Relaxed structures: WMoS3Se

In WMoS3Se, every W atom was replaced by Ti, Nb or Re. Each began in the structure of WMoS3Se, and the atoms and the lattice relaxed within its symmetry.

TiMoS3Se (P3m1), held on the lattice of WMoS3Se, relaxed in PBE+D3(BJ) (GPAW):
{"group": "P3m1", "cell": {"a": 3.182, "c": 12.249}, "sites": [["Mo", "1b", "1/3", "2/3", 0.2539], ["S", "1b", "1/3", "2/3", 0.6173], ["S", "1c", "2/3", "1/3", 0.1269], ["S", "1c", "2/3", "1/3", 0.3807], ["Se", "1b", "1/3", "2/3", 0.8824], ["Ti", "1c", "2/3", "1/3", 0.7388]]}
